Relaxed structures: VP2O7

In VP2O7, one V atom in 4 was replaced by Cr or Nb. All runs used one cell of 40 atoms, in which the atoms and the lattice relaxed.

VP2O7 (P21), spin-polarized, relaxed in r2SCAN:
{"group": "P2_1", "cell": {"a": 4.802, "b": 7.906, "c": 6.888, "beta": 105.95}, "sites": [["O", "2a", 0.029, 0.8239, 0.3297], ["O", "2a", 0.1365, 0.1651, 0.4112], ["O", "2a", 0.1553, 0.5498, 0.9632], ["O", "2a", 0.2799, 0.8589, 0.015], ["O", "2a", 0.4109, 0.1373, 0.769], ["O", "2a", 0.412, 0.1704, 0.1321], ["O", "2a", 0.4265, 0.4171, 0.5903], ["P", "2a", 0.234, 0.2672, 0.6021], ["P", "2a", 0.3926, 0.6806, 0.0093], ["V", "2a", 0.2122, 0.9985, 0.2265]]}

VP2O7 (P21), spin-polarized, relaxed in PBEsol:
{"group": "P2_1", "cell": {"a": 4.808, "b": 7.91, "c": 6.958, "beta": 105.14}, "sites": [["O", "2a", 0.0215, 0.8173, 0.3227], ["O", "2a", 0.1398, 0.561, 0.9485], ["O", "2a", 0.159, 0.1528, 0.4278], ["O", "2a", 0.2854, 0.867, 0.0189], ["O", "2a", 0.4185, 0.1788, 0.1411], ["O", "2a", 0.425, 0.1333, 0.7807], ["O", "2a", 0.4386, 0.411, 0.5983], ["P", "2a", 0.2441, 0.2608, 0.614], ["P", "2a", 0.3879, 0.6864, 0.0013], ["V", "2a", 0.2149, 0.0004, 0.2302]]}

VP2O7 (P21), spin-polarized, relaxed in HSEsol:
{"group": "P2_1", "cell": {"a": 4.771, "b": 7.9, "c": 6.817, "beta": 105.17}, "sites": [["O", "2a", 0.0174, 0.8274, 0.3236], ["O", "2a", 0.1406, 0.162, 0.4159], ["O", "2a", 0.1446, 0.5558, 0.9629], ["O", "2a", 0.2851, 0.8613, 0.0163], ["O", "2a", 0.4157, 0.1372, 0.7729], ["O", "2a", 0.4198, 0.1675, 0.1383], ["O", "2a", 0.4389, 0.4117, 0.5889], ["P", "2a", 0.242, 0.2655, 0.6053], ["P", "2a", 0.3879, 0.6818, 0.0071], ["V", "2a", 0.2126, 0.9985, 0.2277]]}

VP2O7 (P21), spin-polarized, relaxed in HSE06:
{"group": "P2_1", "cell": {"a": 4.801, "b": 7.986, "c": 6.829, "beta": 104.94}, "sites": [["O", "2a", 0.0109, 0.8302, 0.3224], ["O", "2a", 0.141, 0.1629, 0.4163], ["O", "2a", 0.1418, 0.5576, 0.9663], ["O", "2a", 0.2854, 0.8601, 0.0161], ["O", "2a", 0.4168, 0.1382, 0.7725], ["O", "2a", 0.4245, 0.1647, 0.1392], ["O", "2a", 0.4437, 0.4094, 0.5867], ["P", "2a", 0.245, 0.266, 0.6049], ["P", "2a", 0.3856, 0.6814, 0.0079], ["V", "2a", 0.2123, 0.9982, 0.2275]]}

Cr substituting for V in VP2O7 (P21), 1 in 4, spin-polarized, relaxed in r2SCAN:
40
Lattice="2.8819 0.006 6.6911 -0.003 7.8634 0.0086 -6.6944 0.0094 6.6784" pbc="T T T"
Cr 0.599 3.937 1.544
O -0.467 2.445 2.222
P -1.864 2.073 2.598
O -0.141 5.226 2.807
O -1.898 1.266 3.877
O -3.898 7.196 4.01
O 0.925 7.216 4.029
P -0.038 6.017 4.059
O -1.425 6.503 4.49
O -4.228 4.994 5.206
O 0.477 5.023 5.192
V -2.511 7.869 5.155
O -3.637 1.363 5.787
O 1.181 1.416 5.785
O -5.894 0.427 6.338
O -1.094 0.46 6.342
O -3.155 6.782 6.57
O 1.551 6.805 6.555
P -4.845 1.469 6.721
P -0.032 1.465 6.711
P -3.776 5.396 6.689
P 1.013 5.374 6.657
O -5.372 2.869 6.763
O -0.58 2.881 6.798
O -2.707 4.365 7.05
O 2.059 4.364 6.977
O -4.954 5.404 7.61
O -0.198 5.352 7.594
O -4.358 1.068 8.181
O 0.435 1.073 8.18
V -1.311 3.94 8.214
O -2.373 2.461 8.879
P -3.787 2.08 9.299
O 0.063 3.283 9.338
O -4.692 3.277 9.419
O -1.961 5.15 9.532
O -3.742 1.193 10.537
P -1.937 5.985 10.789
O -3.339 6.393 11.206
V -4.401 7.874 11.854

Cr substituting for V in VP2O7 (P21), 1 in 4, spin-polarized, relaxed in PBEsol:
40
Lattice="2.9335 0.0049 6.721 -0.0094 7.8956 0.0101 -6.6649 0.0161 6.6437" pbc="T T T"
Cr 0.605 3.952 1.558
O -0.479 2.47 2.18
P -1.877 2.069 2.567
O -0.125 5.194 2.844
O -1.87 1.219 3.834
O -3.821 7.2 3.985
O 0.994 7.197 4.024
P 0.01 6.012 4.092
O -1.369 6.513 4.541
V -2.468 0.012 5.135
O -4.208 5.005 5.207
O 0.547 5.007 5.224
O -3.617 1.395 5.733
O 1.19 1.415 5.761
O -5.908 0.495 6.303
O -1.107 0.502 6.35
O -3.177 6.849 6.543
O 1.589 6.845 6.565
P -4.819 1.501 6.68
P -0.003 1.48 6.712
P -3.741 5.43 6.687
P 1.08 5.4 6.688
O -5.313 2.927 6.759
O -0.528 2.912 6.823
O -2.631 4.441 7.042
O 2.161 4.41 7.017
O -4.916 5.416 7.635
O -0.125 5.362 7.642
O -4.328 1.07 8.145
O 0.476 1.056 8.179
V -1.262 3.962 8.231
O -2.36 2.513 8.847
P -3.771 2.093 9.263
O -4.705 3.28 9.405
O 0.081 3.261 9.378
O -1.895 5.159 9.555
O -3.695 1.199 10.502
P -1.845 6.011 10.81
O -3.242 6.458 11.22
V -4.329 0.02 11.816

Cr substituting for V in VP2O7 (P21), 1 in 4, spin-polarized, relaxed in HSEsol:
40
Lattice="2.9001 0.0169 6.6493 0.0035 7.8727 0.0186 -6.6264 0.0125 6.5891" pbc="T T T"
Cr 0.612 3.948 1.548
O -0.502 2.49 2.155
P -1.867 2.069 2.555
O -0.107 5.239 2.799
O -1.871 1.284 3.828
O -3.819 7.182 3.942
P 0.005 6.025 4.04
O 1.015 7.192 4.007
O -1.346 6.558 4.467
V -2.47 7.882 5.109
O -4.18 5.022 5.18
O 0.516 5.048 5.169
O -3.628 1.329 5.705
O 1.197 1.362 5.707
O -5.901 0.48 6.245
O -1.077 0.499 6.284
O -3.093 6.8 6.524
O 1.592 6.837 6.452
P -4.811 1.477 6.64
P -0.016 1.483 6.648
P -3.688 5.417 6.643
P 1.059 5.396 6.618
O -5.29 2.882 6.693
O -0.48 2.91 6.726
O 2.152 4.447 6.91
O -2.596 4.402 6.978
O -4.833 5.387 7.587
O -0.111 5.39 7.575
O -4.347 1.057 8.093
O 0.475 1.083 8.094
V -1.252 3.968 8.149
O -2.357 2.435 8.778
P -3.751 2.069 9.183
O 0.043 3.262 9.249
O -4.673 3.226 9.367
O -1.943 5.145 9.49
O -3.723 1.138 10.427
P -1.844 6.007 10.709
O -3.229 6.485 11.15
V -4.316 7.895 11.725

Cr substituting for V in VP2O7 (P21), 1 in 4, spin-polarized, relaxed in HSE06:
40
Lattice="2.937 0.0188 6.672 0.0081 7.9666 0.0187 -6.6608 0.0088 6.5897" pbc="T T T"
Cr 0.621 3.995 1.552
O -0.535 2.543 2.152
P -1.893 2.097 2.56
O -0.097 5.314 2.806
O -1.882 1.307 3.835
O -3.801 7.24 3.925
P 0.037 6.106 4.046
O 1.068 7.26 4.001
O -1.305 6.667 4.483
V -2.47 7.973 5.116
O -4.184 5.086 5.181
O 0.543 5.12 5.177
O -3.672 1.312 5.7
O 1.192 1.353 5.715
O -5.958 0.498 6.27
O -1.098 0.526 6.323
O -3.094 6.868 6.533
O 1.621 6.914 6.469
P -4.847 1.487 6.648
P -3.68 5.477 6.647
P 1.1 5.461 6.63
P -0.015 1.498 6.668
O -5.311 2.901 6.694
O -0.461 2.936 6.739
O 2.209 4.521 6.907
O -2.572 4.467 6.971
O -4.82 5.424 7.602
O -0.067 5.435 7.598
O -4.371 1.071 8.105
O 0.488 1.104 8.119
V -1.239 4.014 8.163
O -2.385 2.476 8.79
P -3.776 2.091 9.2
O 0.035 3.284 9.284
O -4.715 3.236 9.397
O -1.933 5.211 9.511
O -3.73 1.149 10.444
P -1.81 6.08 10.728
O -3.188 6.584 11.179
V -4.315 7.985 11.745

Nb substituting for V in VP2O7 (P21), 1 in 4, spin-polarized, relaxed in r2SCAN:
40
Lattice="2.9208 -0.0344 6.7321 -0.0257 8.0163 -0.0297 -6.7812 -0.0029 6.7185" pbc="T T T"
Nb 0.578 3.995 1.54
O -0.605 2.543 2.173
P -2.01 2.079 2.61
O -0.038 5.26 2.87
O -1.903 1.225 3.834
O -3.947 7.33 4.035
O 0.884 7.324 3.992
P -0.061 6.157 4.126
O -1.475 6.512 4.472
V -2.54 -0.001 5.183
O -4.353 5.135 5.2
O 0.5 5.126 5.219
O -3.668 1.425 5.83
O 1.19 1.37 5.836
O -1.109 0.448 6.32
O -5.931 0.407 6.437
P -3.771 5.498 6.638
O -3.28 6.926 6.59
O 1.568 6.893 6.631
P -0.052 1.47 6.713
P 0.996 5.503 6.683
P -4.86 1.402 6.758
O -0.589 2.877 6.783
O -5.45 2.824 6.869
O -2.722 4.474 6.958
O 2.091 4.472 6.998
O -4.971 5.385 7.604
O -0.16 5.382 7.65
O -4.379 1.053 8.242
O 0.379 1.062 8.202
V -1.34 3.983 8.233
O -2.471 2.556 8.871
P -3.801 2.041 9.36
O -4.823 3.204 9.443
O 0.007 3.256 9.449
O -2.039 5.292 9.542
O -3.712 1.249 10.623
P -1.988 6.101 10.8
O -3.38 6.545 11.231
V -4.469 7.979 11.896

Nb substituting for V in VP2O7 (P21), 1 in 4, spin-polarized, relaxed in PBEsol:
40
Lattice="2.9693 -0.0263 6.7716 -0.0094 8.0469 -0.0273 -6.7474 -0.0147 6.6943" pbc="T T T"
Nb 0.596 4.015 1.556
O -0.629 2.592 2.152
P -2.023 2.076 2.585
O 0.015 5.27 2.909
O -1.884 1.221 3.813
O -3.868 7.311 3.995
O 0.988 7.332 4.011
P 0.015 6.177 4.166
O -1.398 6.567 4.51
V -2.511 -0.002 5.165
O -4.278 5.119 5.209
O 0.561 5.135 5.265
O -3.661 1.412 5.778
O 1.222 1.386 5.822
O -1.109 0.508 6.333
O -5.949 0.427 6.408
P -3.702 5.524 6.645
O -3.232 6.963 6.58
O 1.594 6.963 6.65
P -4.844 1.401 6.729
P -0.014 1.492 6.721
P 1.053 5.552 6.734
O -0.502 2.929 6.835
O -5.408 2.839 6.855
O -2.616 4.522 6.982
O 2.186 4.552 7.054
O -4.891 5.386 7.627
O -0.094 5.421 7.718
O -4.355 1.024 8.21
O 0.435 1.057 8.211
V -1.287 4.002 8.26
O -2.441 2.552 8.839
P -3.766 2.019 9.334
O -4.807 3.173 9.439
O 0.008 3.248 9.473
O -1.957 5.245 9.602
O -3.665 1.202 10.592
P -1.876 6.102 10.843
O -3.266 6.564 11.284
V -4.381 8.007 11.897

Nb substituting for V in VP2O7 (P21), 1 in 4, spin-polarized, relaxed in HSEsol:
40
Lattice="2.9449 -0.035 6.7094 -0.0421 8.0274 -0.0232 -6.6946 0.0163 6.6341" pbc="T T T"
Nb 0.577 3.996 1.552
O -0.639 2.578 2.121
P -2.02 2.065 2.576
O -0.022 5.248 2.889
O -1.852 1.165 3.761
O -3.852 7.339 4.015
O 0.943 7.295 3.982
P -0.023 6.147 4.133
O -1.413 6.55 4.488
V -2.483 0.013 5.142
O 0.543 5.143 5.223
O -4.339 5.19 5.181
O -3.617 1.418 5.746
O 1.203 1.291 5.769
O -5.906 0.496 6.314
O -1.102 0.488 6.26
O -3.26 6.972 6.523
P -3.699 5.529 6.593
O 1.633 6.914 6.568
P -4.807 1.442 6.669
P -0.018 1.482 6.663
O -0.476 2.892 6.71
P 1.055 5.526 6.674
O -5.349 2.87 6.794
O -2.625 4.543 6.858
O 2.179 4.53 6.971
O -4.866 5.384 7.585
O -0.06 5.433 7.653
O -4.366 1.058 8.14
O 0.42 1.055 8.129
V -1.285 4.007 8.185
O -2.46 2.537 8.768
P -3.769 2.033 9.252
O -4.803 3.175 9.366
O -0.002 3.189 9.444
O -2.004 5.338 9.51
O -3.697 1.225 10.508
P -1.898 6.135 10.745
O -3.266 6.663 11.179
V -4.383 8.002 11.782

Nb substituting for V in VP2O7 (P21), 1 in 4, spin-polarized, relaxed in HSE06:
40
Lattice="2.978 -0.033 6.7349 -0.0404 8.1119 -0.0214 -6.73 0.0163 6.6416" pbc="T T T"
Nb 0.581 4.036 1.558
O -0.664 2.627 2.124
P -2.039 2.089 2.584
O -0.011 5.304 2.897
O -1.854 1.185 3.769
O -3.84 7.402 4.011
O 0.989 7.351 3.979
P 0.007 6.211 4.142
O -1.378 6.636 4.506
V -2.49 0.013 5.158
O 0.574 5.201 5.235
O -4.353 5.251 5.185
O 1.196 1.282 5.779
O -3.658 1.414 5.753
O -5.96 0.519 6.345
O -1.12 0.505 6.299
O -3.274 7.035 6.54
P -3.705 5.584 6.604
O 1.663 6.978 6.591
P -4.846 1.458 6.686
P -0.017 1.494 6.688
O -0.468 2.911 6.729
P 1.092 5.582 6.692
O -5.377 2.896 6.807
O -2.617 4.605 6.857
O 2.227 4.589 6.983
O -4.871 5.419 7.602
O -0.023 5.473 7.675
O -4.392 1.079 8.161
O 0.437 1.074 8.157
V -1.28 4.051 8.207
O -2.493 2.586 8.791
P -3.797 2.063 9.276
O -4.847 3.198 9.395
O -0.009 3.203 9.484
O -1.991 5.41 9.537
O -3.713 1.251 10.534
P -1.873 6.21 10.775
O -3.235 6.761 11.213
V -4.39 8.086 11.81
